Relaxed structures: Ag3Al4

In Ag3Al4, one Al atom in 16 (site 4 of 4) was replaced by Si, Ga or Hg. All runs used one cell of 28 atoms, in which the atoms and the lattice relaxed.

Ag3Al4 (R3m), relaxed in r2SCAN (VASP):
{"group": "R3m", "cell": {"a": 2.92, "c": 46.761}, "sites": [["Ag", "3a", 0, 0, 0.2873], ["Ag", "3a", 0, 0, 0.5694], ["Ag", "3a", 0, 0, 0.715], ["Al", "3a", 0, 0, 0.0006], ["Al", "3a", 0, 0, 0.1426], ["Al", "3a", 0, 0, 0.4289], ["Al", "3a", 0, 0, 0.8563]]}

Si substituting for Al (site 4 of 4) in Ag3Al4 (R3m), 1 in 16, relaxed in r2SCAN (VASP):
{"group": "R3m", "cell": {"a": 5.792, "c": 47.306}, "sites": [["Ag", "3a", 0, 0, 0.2875], ["Ag", "3a", 0, 0, 0.5697], ["Ag", "3a", 0, 0, 0.7152], ["Ag", "9b", 0, 0.5, 0.2873], ["Ag", "9b", 0.0002, 0.5001, 0.7144], ["Ag", "9b", 0.1668, 0.3336, 0.903], ["Al", "3a", 0, 0, 0.0003], ["Al", "3a", 0, 0, 0.1423], ["Al", "3a", 0, 0, 0.8566], ["Al", "9b", 0, 0.5, 0.4285], ["Al", "9b", 0.0005, 0.5002, 0.1423], ["Al", "9b", 0.167, 0.3341, 0.1897], ["Al", "9b", 0.1672, 0.3344, 0.3339], ["Si", "3a", 0, 0, 0.4308]]}

Si substituting for Al (site 4 of 4) in Ag3Al4 (R3m), 1 in 16, relaxed in PBEsol (VASP):
{"group": "R3m", "cell": {"a": 5.793, "c": 46.856}, "sites": [["Ag", "3a", 0, 0, 0.0703], ["Ag", "3a", 0, 0, 0.2146], ["Ag", "3a", 0, 0, 0.7875], ["Ag", "9b", 0.1667, 0.3334, 0.1207], ["Ag", "9b", 0.1668, 0.3336, 0.4036], ["Ag", "9b", 0.1669, 0.3338, 0.5475], ["Al", "3a", 0, 0, 0.3573], ["Al", "3a", 0, 0, 0.5001], ["Al", "3a", 0, 0, 0.6424], ["Al", "9b", 0.0001, 0.5001, 0.9279], ["Al", "9b", 0.0014, 0.5007, 0.6423], ["Al", "9b", 0.1671, 0.3343, 0.6905], ["Al", "9b", 0.1672, 0.3343, 0.8336], ["Si", "3a", 0, 0, 0.9298]]}

Ga substituting for Al (site 4 of 4) in Ag3Al4 (R3m), 1 in 16, relaxed in r2SCAN (VASP):
{"group": "R3m", "cell": {"a": 5.845, "c": 46.745}, "sites": [["Ag", "3a", 0, 0, 0.2126], ["Ag", "3a", 0, 0, 0.7847], ["Ag", "3a", 0, 0, 0.9307], ["Ag", "9b", 0.0002, 0.5001, 0.9306], ["Ag", "9b", 0.1668, 0.3335, 0.546], ["Ag", "9b", 0.1673, 0.3345, 0.1188], ["Al", "3a", 0, 0, 0.3575], ["Al", "3a", 0, 0, 0.4997], ["Al", "3a", 0, 0, 0.6434], ["Al", "9b", 0.0003, 0.5002, 0.4994], ["Al", "9b", 0.0004, 0.5002, 0.0713], ["Al", "9b", 0.0017, 0.5009, 0.3573], ["Al", "9b", 0.1668, 0.3336, 0.9771], ["Ga", "3a", 0, 0, 0.0702]]}

Ga substituting for Al (site 4 of 4) in Ag3Al4 (R3m), 1 in 16, relaxed in PBEsol (VASP):
{"group": "R3m", "cell": {"a": 5.844, "c": 46.321}, "sites": [["Ag", "3a", 0, 0, 0.0698], ["Ag", "3a", 0, 0, 0.2148], ["Ag", "3a", 0, 0, 0.7874], ["Ag", "9b", 0.0002, 0.5001, 0.7873], ["Ag", "9b", 0.0009, 0.5005, 0.2142], ["Ag", "9b", 0.1668, 0.3335, 0.4033], ["Al", "3a", 0, 0, 0.3573], ["Al", "3a", 0, 0, 0.5001], ["Al", "3a", 0, 0, 0.6426], ["Al", "9b", 0.0002, 0.5001, 0.3571], ["Al", "9b", 0.1668, 0.3336, 0.8336], ["Al", "9b", 0.1669, 0.3337, 0.2615], ["Al", "9b", 0.1673, 0.3346, 0.9761], ["Ga", "3a", 0, 0, 0.9291]]}

Hg substituting for Al (site 4 of 4) in Ag3Al4 (R3m), 1 in 16, relaxed in r2SCAN (VASP):
{"group": "R3m", "cell": {"a": 5.889, "c": 46.622}, "sites": [["Ag", "3a", 0, 0, 0.2128], ["Ag", "3a", 0, 0, 0.7846], ["Ag", "3a", 0, 0, 0.9309], ["Ag", "9b", 0.0009, 0.5005, 0.9305], ["Ag", "9b", 0.1669, 0.3339, 0.5462], ["Ag", "9b", 0.169, 0.3379, 0.12], ["Al", "3a", 0, 0, 0.3571], ["Al", "3a", 0, 0, 0.5002], ["Al", "3a", 0, 0, 0.6424], ["Al", "9b", 0.001, 0.5005, 0.4998], ["Al", "9b", 0.0024, 0.5012, 0.0714], ["Al", "9b", 0.0114, 0.5057, 0.3561], ["Al", "9b", 0.1669, 0.3339, 0.9769], ["Hg", "3a", 0, 0, 0.0692]]}

Hg substituting for Al (site 4 of 4) in Ag3Al4 (R3m), 1 in 16, relaxed in PBEsol (VASP):
{"group": "R3m", "cell": {"a": 5.882, "c": 46.232}, "sites": [["Ag", "3a", 0, 0, 0.2128], ["Ag", "3a", 0, 0, 0.7852], ["Ag", "3a", 0, 0, 0.9304], ["Ag", "9b", 0.001, 0.5005, 0.9301], ["Ag", "9b", 0.167, 0.334, 0.5462], ["Ag", "9b", 0.1687, 0.3374, 0.1203], ["Al", "3a", 0, 0, 0.3571], ["Al", "3a", 0, 0, 0.5005], ["Al", "3a", 0, 0, 0.6416], ["Al", "9b", 0.0007, 0.5004, 0.5002], ["Al", "9b", 0.0024, 0.5012, 0.0721], ["Al", "9b", 0.0111, 0.5055, 0.3561], ["Al", "9b", 0.1669, 0.3338, 0.9761], ["Hg", "3a", 0, 0, 0.0695]]}
